Relaxed structures: TiAl

In TiAl, every Al atom was replaced by Ni, Zn or In. Each began in the structure of TiAl, and the atoms and the lattice relaxed within its symmetry.

TiAl (Pmma), relaxed in optB88-vdW (VASP):
{"group": "Pmma", "cell": {"a": 4.624, "b": 2.851, "c": 4.889}, "sites": [["Al", "2f", 0.25, 0.5, 0.3398], ["Ti", "2e", 0.25, 0, 0.8423]]}

TiAl (Pmma), relaxed in TPSS (VASP):
{"group": "Pmma", "cell": {"a": 4.594, "b": 2.847, "c": 4.859}, "sites": [["Al", "2f", 0.25, 0.5, 0.3383], ["Ti", "2e", 0.25, 0, 0.8385]]}

TiAl (Pmma), relaxed in TM (VASP):
{"group": "Pmma", "cell": {"a": 4.594, "b": 2.848, "c": 4.85}, "sites": [["Al", "2f", 0.25, 0.5, 0.3381], ["Ti", "2e", 0.25, 0, 0.8362]]}

TiNi (Pmma), relaxed in optB88-vdW (VASP):
{"group": "Pmma", "cell": {"a": 4.128, "b": 2.848, "c": 4.59}, "sites": [["Ni", "2f", 0.25, 0.5, 0.3151], ["Ti", "2e", 0.25, 0, 0.776]]}

TiNi (Pmma), relaxed in TPSS (VASP) (doubtful: it relaxed to a cell whose proportions differ from the given one's by over 8%):
{"group": "Pmma", "cell": {"a": 4.222, "b": 2.711, "c": 4.587}, "sites": [["Ni", "2f", 0.25, 0.5, 0.3172], ["Ti", "2e", 0.25, 0, 0.7843]]}

TiNi (Pmma), relaxed in TM (VASP):
{"group": "Pmma", "cell": {"a": 4.197, "b": 2.739, "c": 4.581}, "sites": [["Ni", "2f", 0.25, 0.5, 0.3193], ["Ti", "2e", 0.25, 0, 0.783]]}

TiZn (Cmmm), relaxed in r2SCAN (our DFT code):
{"group": "Cmmm", "cell": {"a": 4.413, "b": 4.414, "c": 3.123}, "sites": [["Ti", "2b", 0, 0.5, 0], ["Zn", "2d", 0, 0, 0.5]]}

TiZn (started in Cmmm), relaxed in PBEsol (our DFT code):
{"group": "Pm-3m", "cell": {"a": 3.1}, "sites": [["Ti", "1a", 0, 0, 0], ["Zn", "1b", 0.5, 0.5, 0.5]]}

TiZn (Cmmm), relaxed in optB88-vdW (VASP):
{"group": "Cmmm", "cell": {"a": 4.431, "b": 4.433, "c": 3.137}, "sites": [["Ti", "2b", 0, 0.5, 0], ["Zn", "2d", 0, 0, 0.5]]}

TiZn (Cmmm), relaxed in TPSS (VASP):
{"group": "Cmmm", "cell": {"a": 4.382, "b": 4.383, "c": 3.101}, "sites": [["Ti", "2b", 0, 0.5, 0], ["Zn", "2d", 0, 0, 0.5]]}

TiZn (Cmmm), relaxed in TM (VASP):
{"group": "Cmmm", "cell": {"a": 4.391, "b": 4.391, "c": 3.119}, "sites": [["Ti", "2b", 0, 0.5, 0], ["Zn", "2d", 0, 0, 0.5]]}

TiIn (Pmma), relaxed in optB88-vdW (VASP):
{"group": "Pmma", "cell": {"a": 4.907, "b": 3.03, "c": 5.187}, "sites": [["In", "2f", 0.25, 0.5, 0.3316], ["Ti", "2e", 0.25, 0, 0.8541]]}

TiIn (Pmma), relaxed in TPSS (VASP):
{"group": "Pmma", "cell": {"a": 4.878, "b": 3.011, "c": 5.152}, "sites": [["In", "2f", 0.25, 0.5, 0.3308], ["Ti", "2e", 0.25, 0, 0.8501]]}

TiIn (Pmma), relaxed in TM (VASP):
{"group": "Pmma", "cell": {"a": 4.875, "b": 3.001, "c": 5.136}, "sites": [["In", "2f", 0.25, 0.5, 0.3313], ["Ti", "2e", 0.25, 0, 0.8484]]}

TiZn (Pmma), held on the lattice of TiAl, relaxed in r2SCAN (our DFT code):
{"group": "Pmma", "cell": {"a": 4.61, "b": 2.855, "c": 4.869}, "sites": [["Ti", "2e", 0.25, 0, 0.8069], ["Zn", "2f", 0.25, 0.5, 0.3156]]}

TiZn (Pmma), held on the lattice of TiAl, relaxed in PBEsol (our DFT code):
{"group": "Pmma", "cell": {"a": 4.583, "b": 2.837, "c": 4.853}, "sites": [["Ti", "2e", 0.25, 0, 0.8134], ["Zn", "2f", 0.25, 0.5, 0.321]]}

TiZn (Pmma), held on the lattice of TiAl, relaxed in optB88-vdW (VASP):
{"group": "Pmma", "cell": {"a": 4.624, "b": 2.852, "c": 4.889}, "sites": [["Ti", "2e", 0.25, 0, 0.8138], ["Zn", "2f", 0.25, 0.5, 0.3191]]}

TiZn (Pmma), held on the lattice of TiAl, relaxed in TPSS (VASP):
{"group": "Pmma", "cell": {"a": 4.594, "b": 2.847, "c": 4.858}, "sites": [["Ti", "2e", 0.25, 0, 0.8121], ["Zn", "2f", 0.25, 0.5, 0.3197]]}
